Magnetic moments of K3CoF5 (I4/mcm)

The starting structure is that of K3BeF5 (I4/mcm), with Be replaced by Co.

Method
VASP relaxed the atoms and the lattice in PBE+U, with PBE PAW potentials (F, K_sv, Co), a 520 eV cutoff, Gaussian smearing of 0.05 eV, U = 3.32 eV on Co d and 4×4×4 k-points along the computed cell's own vectors. r2SCAN was run once at that geometry, with no U, from the same starting spins. The spins are collinear and spin–orbit coupling is left out, so no moment has an orbital part. An atom's moment is the part within a sphere round it, so the atoms' moments needn't add up to the cell's. In a test, such moments on V to Ni lay typically 0.2 to 0.4 μB from measured ordered moments. In a test, a search of spin orders like the one below ended with antiparallel spins for three in four known antiferromagnets, and with parallel ones for seven in eight ferromagnets.

Computing times, on virtual CPUs of a shared server
Method | k-points | Work | Runs | Total CPU time
PBE+U (VASP) | 4×4×4 | 1 cell of 18 atoms, relaxed | 3 | 1.7 h
r2SCAN (VASP) | 4×4×4 | 1 cell of 18 atoms, fixed geometry | 1 | 95 min
A total includes any relaxation, mostly from another method's geometry, and further runs for band edges, spin states, other properties or references, whose cells and meshes can differ.

The PBE+U formation energy is against the pure elements, each relaxed by the same method but with no U on Co. It includes the fitted corrections of Wang et al. (2021) that the Materials Project uses: −0.462 eV for each F and −1.638 eV for each Co. In a test on known compounds, such values lay typically 0.05 eV per atom from measured enthalpies, and over 0.18 in one case of ten. It doesn't show whether the crystal is stable against other compounds.

Structure
The crystal is tetragonal, I4/mcm (No. 140), with a = 7.256 Å, c = 12.345 Å. These and the sites are of the conventional cell, and the computed one has 18 atoms.

Element | Site | Position | Spin moment in PBE+U (μB) | Spin moment in r2SCAN (μB)
F | 16l | 0.3555, 0.1445, 0.1513 | 0.05 | 0.06
F | 4c | 0, 0, 0 | 0.00 | 0.00
K | 8h | 0.1770, 0.3230, 0 | 0.00 | 0.00
K | 4a | 0, 0, 1/4 | 0.00 | 0.00
Co | 4b | 0, 1/2, 1/4 | 2.73 | 2.69

Results
Net spin moment of the 18-atom cell: PBE+U gives 6.00 μB, r2SCAN gives 6.00 μB
Formation energy: PBE+U gives −2.751 eV/atom
Volume: PBE+U gives 18.05 Å³ per atom

In PBE+U the state given has parallel spins, and a gap at the computed k-points. Its spins started with sizes of 4 μB on Co. The crystal was first relaxed from a start with parallel spins, and one other pattern of signs was then tried at that geometry. The first state is the one given. The other had antiparallel spins that cancel, and lay within 1 meV per atom of Co of it, above or below. So small a difference leaves the true order open. The relaxation kept the symmetry of the atoms and their starting spins. Any distortions of under 0.02 Å were then averaged out.